Relaxed structures: La3Rh2In3

In La3Rh2In3, a fraction x of the In atoms was replaced by Ga. Every composition used one cell of 8 atoms with 3 of these sites, and the atoms and the lattice relaxed.

La3Rh2In3 (P-62m), relaxed in PBEsol (our DFT code):
{"group": "P-62m", "cell": {"a": 7.603, "c": 3.944}, "sites": [["In", "3g", 0, 0.2354, 0.5], ["La", "3f", 0, 0.5824, 0], ["Rh", "2d", "1/3", "2/3", 0.5]]}

La3Rh2In3 (P-62m), relaxed in vdW-DF3-opt1 (Quantum ESPRESSO):
{"group": "P-62m", "cell": {"a": 7.64, "c": 3.954}, "sites": [["In", "3g", 0, 0.2356, 0.5], ["La", "3f", 0, 0.5831, 0], ["Rh", "2d", "1/3", "2/3", 0.5]]}

La3Rh2In3 (P-62m), relaxed in HSE06 (our DFT code):
{"group": "P-62m", "cell": {"a": 7.695, "c": 3.999}, "sites": [["In", "3g", 0, 0.2356, 0.5], ["La", "3f", 0, 0.5818, 0], ["Rh", "2d", "1/3", "2/3", 0.5]]}

La3Rh2In3 (P-62m), relaxed in HSEsol (our DFT code):
{"group": "P-62m", "cell": {"a": 7.604, "c": 3.961}, "sites": [["In", "3g", 0, 0.2353, 0.5], ["La", "3f", 0, 0.582, 0], ["Rh", "2d", "1/3", "2/3", 0.5]]}

La3Rh2In2Ga (Amm2), relaxed in vdW-DF3-opt1 (Quantum ESPRESSO):
{"group": "Amm2", "cell": {"a": 3.987, "b": 12.805, "c": 7.615}, "sites": [["Ga", "2b", 0.5, 0, 0.7431], ["In", "4e", 0.5, 0.1167, 0.1179], ["La", "2a", 0, 0, 0.4203], ["La", "4d", 0, 0.2003, 0.7918], ["Rh", "4e", 0.5, 0.166, 0.5086]]}

La3Rh2In2Ga (Amm2), relaxed in r2SCAN (our DFT code):
{"group": "Amm2", "cell": {"a": 4.037, "b": 12.867, "c": 7.717}, "sites": [["Ga", "2b", 0.5, 0, 0.735], ["In", "4e", 0.5, 0.1157, 0.1159], ["La", "2a", 0, 0, 0.4185], ["La", "4d", 0, 0.1998, 0.7897], ["Rh", "4e", 0.5, 0.1666, 0.5176]]}

La3Rh2In2Ga (Amm2), relaxed in HSE06 (our DFT code):
{"group": "Amm2", "cell": {"a": 4.004, "b": 12.903, "c": 7.747}, "sites": [["Ga", "2b", 0.5, 0, 0.7354], ["In", "4e", 0.5, 0.1149, 0.1143], ["La", "2a", 0, 0, 0.4207], ["La", "4d", 0, 0.2008, 0.7888], ["Rh", "4e", 0.5, 0.1672, 0.5188]]}

La3Rh2In2Ga (Amm2), relaxed in HSEsol (our DFT code):
{"group": "Amm2", "cell": {"a": 3.972, "b": 12.764, "c": 7.626}, "sites": [["Ga", "2b", 0.5, 0, 0.7388], ["In", "4e", 0.5, 0.1152, 0.1151], ["La", "2a", 0, 0, 0.421], ["La", "4d", 0, 0.2011, 0.7895], ["Rh", "4e", 0.5, 0.1667, 0.5154]]}

La3Rh2InGa2 (Amm2), relaxed in r2SCAN (our DFT code):
{"group": "Amm2", "cell": {"a": 4.122, "b": 13.513, "c": 6.958}, "sites": [["Ga", "4e", 0.5, 0.1465, 0.8734], ["In", "2b", 0.5, 0, 0.1989], ["La", "2a", 0, 0, 0.633], ["La", "4d", 0, 0.1999, 0.2053], ["Rh", "4e", 0.5, 0.1572, 0.5055]]}

La3Rh2InGa2 (Amm2), relaxed in HSEsol (our DFT code):
{"group": "Amm2", "cell": {"a": 4.009, "b": 13.24, "c": 7.053}, "sites": [["Ga", "4e", 0.5, 0.1413, 0.8767], ["In", "2b", 0.5, 0, 0.1987], ["La", "2a", 0, 0, 0.6184], ["La", "4d", 0, 0.2043, 0.2029], ["Rh", "4e", 0.5, 0.156, 0.5118]]}

La3Rh2Ga3 (P-62m), relaxed in vdW-DF3-opt1 (Quantum ESPRESSO):
{"group": "P-62m", "cell": {"a": 7.204, "c": 4.054}, "sites": [["Ga", "3g", 0, 0.2508, 0.5], ["La", "3f", 0, 0.6042, 0], ["Rh", "2d", "1/3", "2/3", 0.5]]}

La3Rh2Ga3 (P-62m), relaxed in r2SCAN (our DFT code) (doubtful: this method may have relaxed the cell to another structure than the given one):
{"group": "P-62m", "cell": {"a": 7.464, "c": 4.111}, "sites": [["Ga", "3g", 0, 0.3188, 0.5], ["La", "3f", 0, 0.6415, 0], ["Rh", "2d", "1/3", "2/3", 0.5]]}

La3Rh2Ga3 (P-62m), relaxed in HSE06 (our DFT code):
{"group": "P-62m", "cell": {"a": 7.284, "c": 4.063}, "sites": [["Ga", "3g", 0, 0.2498, 0.5], ["La", "3f", 0, 0.6006, 0], ["Rh", "2d", "1/3", "2/3", 0.5]]}

La3Rh2Ga3 (P-62m), relaxed in HSEsol (our DFT code):
{"group": "P-62m", "cell": {"a": 7.171, "c": 4.034}, "sites": [["Ga", "3g", 0, 0.242, 0.5], ["La", "3f", 0, 0.5981, 0], ["Rh", "2d", "1/3", "2/3", 0.5]]}
